Relaxed structures: TaWS2Te2

In a sheet of TaWS2Te2, every Ta atom was replaced by Nb or Mo. Each began in the structure of TaWS2Te2, and the atoms and the in-plane lattice relaxed within its symmetry.

A sheet of TaWS2Te2, relaxed in r2SCAN (VASP):
6
Lattice="3.4584 0 0 0 6 0 0 0 16.4055" pbc="T T F"
Te 1.729 5.014 6.52
Te 0 1.982 6.571
W 1.729 0.973 8.432
Ta 0 4.031 8.478
S 0 1.964 9.84
S 1.729 5.018 9.877
